Relaxed structures: CoPt2Ni

In CoPt2Ni, a fraction x of the Pt atoms was replaced by Pd. Every composition used one cell of 8 atoms with 4 of these sites, and the atoms and the lattice relaxed.

CoPd2Ni (Cmmm), spin-polarized, relaxed in PBEsol (VASP):
{"group": "Cmmm", "cell": {"a": 5.295, "b": 14.425, "c": 2.646}, "sites": [["Co", "4i", 0, 0.1244, 0], ["Ni", "4i", 0, 0.3745, 0], ["Pd", "4f", 0.25, 0.25, 0.5], ["Pd", "4h", 0.2492, 0, 0.5]]}
